Relaxed structures: Cd3S2Se

Films of Cd3S2Se with (10-10) faces were cut to different thicknesses. Each has the bulk's composition, and bare surfaces. The in-plane lattice was held at the bulk's, and all atoms relaxed.

Cd3S2Se (P63mc), relaxed in HSE06 (VASP):
{"group": "P6_3mc", "cell": {"a": 4.228, "c": 20.673}, "sites": [["Cd", "2b", "1/3", "2/3", 0.0001], ["Cd", "2b", "1/3", "2/3", 0.3381], ["Cd", "2b", "1/3", "2/3", 0.6622], ["S", "2b", "1/3", "2/3", 0.1238], ["S", "2b", "1/3", "2/3", 0.4616], ["Se", "2b", "1/3", "2/3", 0.7912]]}

The (10-10) surface of Cd3S2Se (P63mc), 3.6 Å film, relaxed in HSE06 (VASP):
12
Lattice="4.2286 0 0 0 20.6715 0 0 0 14.2088" pbc="T T F"
Se 2.114 4.473 5.814
S 2.114 11.384 6.46
S 2.114 18.182 6.488
Cd 0 3.247 6.649
Cd 2.114 6.743 7.036
Cd 0 10.193 6.973
Cd 0 17.079 7.173
Cd 2.114 20.528 7.236
Cd 2.114 13.582 7.56
S 0 1.048 7.749
S 0 7.847 7.721
Se 0 14.809 8.395

The (10-10) surface of Cd3S2Se (P63mc), 3.6 Å film, relaxed in PBEsol (GPAW):
12
Lattice="4.1752 0 0 0 20.4326 0 0 0 14.2088" pbc="T T F"
Se 2.088 4.427 5.788
S 2.088 11.259 6.444
S 2.088 17.971 6.47
Cd 0 3.204 6.643
Cd 2.088 6.661 7.029
Cd 0 10.073 6.979
Cd 0 16.877 7.18
Cd 2.088 20.289 7.23
Cd 2.088 13.421 7.565
S 0 7.755 7.739
S 0 1.043 7.765
Se 0 14.643 8.421

The (10-10) surface of Cd3S2Se (P63mc), 3.6 Å film, relaxed in r2SCAN (VASP):
12
Lattice="4.2244 0 0 0 20.6402 0 0 0 14.2088" pbc="T T F"
Se 2.112 4.466 5.797
S 2.112 11.368 6.447
S 2.112 18.152 6.473
Cd 0 3.243 6.651
Cd 2.112 6.732 7.028
Cd 0 10.177 6.982
Cd 0 17.053 7.181
Cd 2.112 20.497 7.227
Cd 2.112 13.563 7.558
S 0 7.832 7.736
S 0 1.048 7.762
Se 0 14.787 8.412

The (10-10) surface of Cd3S2Se (P63mc), 7.3 Å film, relaxed in HSE06 (VASP):
24
Lattice="4.2286 0 0 0 20.6715 0 0 0 17.8353" pbc="T T F"
Se 2.114 4.33 6.159
S 2.114 11.091 6.294
S 2.114 18.221 6.26
Cd 2.114 13.405 7.016
Cd 2.114 20.485 7.149
Cd 2.114 6.656 7.184
Cd 0 17.452 7.372
Cd 0 3.551 7.492
Cd 0 10.39 7.461
Se 0 14.745 7.725
S 0 0.963 7.869
S 0 7.824 7.903
S 0 18.16 9.933
S 0 11.298 9.967
Se 0 4.41 10.11
Cd 0 13.887 10.343
Cd 0 0.054 10.374
Cd 0 7.117 10.463
Cd 2.114 10.15 10.687
Cd 2.114 16.992 10.651
Cd 2.114 3.069 10.82
S 2.114 0.755 11.542
S 2.114 7.886 11.575
Se 2.114 14.666 11.676

The (10-10) surface of Cd3S2Se (P63mc), 7.3 Å film, relaxed in PBEsol (GPAW):
24
Lattice="4.1752 0 0 0 20.4326 0 0 0 17.8353" pbc="T T F"
Se 2.088 4.271 6.167
S 2.088 10.948 6.312
S 2.088 18.005 6.269
Cd 2.088 13.226 7.082
Cd 2.088 6.555 7.235
Cd 2.088 20.23 7.202
Cd 0 17.272 7.409
Cd 0 3.53 7.526
Cd 0 10.283 7.502
Se 0 14.592 7.743
S 0 0.968 7.88
S 0 7.743 7.916
S 0 17.959 9.92
S 0 11.184 9.955
Se 0 4.376 10.092
Cd 0 0.066 10.333
Cd 0 13.747 10.31
Cd 0 7.056 10.427
Cd 2.088 10.014 10.633
Cd 2.088 16.772 10.6
Cd 2.088 3.01 10.753
S 2.088 0.732 11.523
S 2.088 7.788 11.566
Se 2.088 14.487 11.668

The (10-10) surface of Cd3S2Se (P63mc), 7.3 Å film, relaxed in r2SCAN (VASP):
24
Lattice="4.2244 0 0 0 20.6402 0 0 0 17.8353" pbc="T T F"
Se 2.112 4.319 6.147
S 2.112 18.194 6.247
S 2.112 11.064 6.284
Cd 2.112 13.367 7.049
Cd 2.112 6.63 7.208
Cd 2.112 20.444 7.175
Cd 0 17.439 7.376
Cd 0 3.56 7.499
Cd 0 10.38 7.468
Se 0 14.733 7.726
S 0 0.972 7.876
S 0 7.817 7.908
S 0 18.137 9.927
S 0 11.292 9.96
Se 0 4.413 10.109
Cd 0 13.88 10.336
Cd 0 0.06 10.367
Cd 0 7.119 10.459
Cd 2.112 16.951 10.628
Cd 2.112 10.124 10.66
Cd 2.112 3.047 10.787
S 2.112 0.744 11.551
S 2.112 7.874 11.589
Se 2.112 14.639 11.688

The (10-10) surface of Cd3S2Se (P63mc), 10.9 Å film, relaxed in HSE06 (VASP):
36
Lattice="4.2286 0 0 0 20.6715 0 0 0 21.4618" pbc="T T F"
Se 2.114 4.275 6.092
S 2.114 11.016 6.332
S 2.114 18.142 6.326
Cd 2.114 13.355 6.936
Cd 2.114 6.603 7.097
Cd 2.114 20.437 7.102
Cd 0 3.531 7.455
Cd 0 10.361 7.542
Cd 0 17.438 7.496
Se 0 14.707 7.622
S 0 0.938 7.796
S 0 7.774 7.822
Se 0 4.381 10.036
S 0 11.227 10.023
S 0 18.211 10.005
Cd 0 13.792 10.155
Cd 0 0.105 10.26
Cd 0 7.043 10.31
Cd 2.114 10.441 11.202
Cd 2.114 17.379 11.152
Cd 2.114 3.456 11.307
S 2.114 0.891 11.439
Se 2.114 14.717 11.425
S 2.114 7.876 11.457
S 2.114 18.11 13.64
S 2.114 11.273 13.666
Se 2.114 4.371 13.84
Cd 2.114 0.025 13.919
Cd 2.114 7.102 13.966
Cd 2.114 13.866 14.007
Cd 0 10.101 14.36
Cd 0 16.939 14.365
Cd 0 3.019 14.526
S 0 0.68 15.129
S 0 7.806 15.135
Se 0 14.61 15.37

The (10-10) surface of Cd3S2Se (P63mc), 10.9 Å film, relaxed in PBEsol (GPAW):
36
Lattice="4.1752 0 0 0 20.4326 0 0 0 21.4618" pbc="T T F"
Se 2.088 4.218 6.122
S 2.088 10.873 6.37
S 2.088 17.926 6.359
Cd 2.088 13.174 7.036
Cd 2.088 6.501 7.184
Cd 2.088 20.181 7.195
Cd 0 3.501 7.5
Cd 0 17.253 7.548
Cd 0 10.245 7.593
Se 0 14.556 7.661
S 0 0.943 7.837
S 0 7.692 7.864
Se 0 4.334 10.04
S 0 11.1 10.028
S 0 18.009 10.012
Cd 0 13.634 10.152
Cd 0 0.111 10.262
Cd 0 6.965 10.314
Cd 2.088 17.181 11.147
Cd 2.088 10.328 11.2
Cd 2.088 3.418 11.31
S 2.088 0.884 11.434
Se 2.088 14.551 11.421
S 2.088 7.793 11.45
S 2.088 11.16 13.625
S 2.088 17.908 13.598
Se 2.088 4.339 13.8
Cd 2.088 0.029 13.869
Cd 2.088 7.037 13.914
Cd 2.088 13.718 13.962
Cd 0 9.965 14.267
Cd 0 16.717 14.277
Cd 0 2.958 14.426
S 0 0.656 15.092
S 0 7.71 15.102
Se 0 14.434 15.339

The (10-10) surface of Cd3S2Se (P63mc), 10.9 Å film, relaxed in r2SCAN (VASP):
36
Lattice="4.2244 0 0 0 20.6402 0 0 0 21.4618" pbc="T T F"
Se 2.112 4.262 6.078
S 2.112 10.987 6.32
S 2.112 18.111 6.317
Cd 2.112 13.315 6.975
Cd 2.112 6.573 7.127
Cd 2.112 20.391 7.14
Cd 0 3.53 7.453
Cd 0 10.345 7.542
Cd 0 17.419 7.501
Se 0 14.693 7.625
S 0 0.944 7.807
S 0 7.765 7.828
Se 0 4.38 10.03
S 0 11.216 10.013
S 0 18.193 10.001
Cd 0 13.779 10.153
Cd 0 0.115 10.266
Cd 0 7.039 10.313
Cd 2.112 17.359 11.149
Cd 2.112 10.435 11.196
Cd 2.112 3.459 11.308
S 2.112 0.896 11.449
Se 2.112 14.701 11.432
S 2.112 7.872 11.46
S 2.112 18.085 13.633
S 2.112 11.264 13.655
Se 2.112 4.373 13.837
Cd 2.112 0.025 13.92
Cd 2.112 7.099 13.961
Cd 2.112 13.85 14.008
Cd 0 10.071 14.322
Cd 0 16.894 14.334
Cd 0 2.995 14.487
S 0 0.667 15.141
S 0 7.791 15.145
Se 0 14.582 15.383
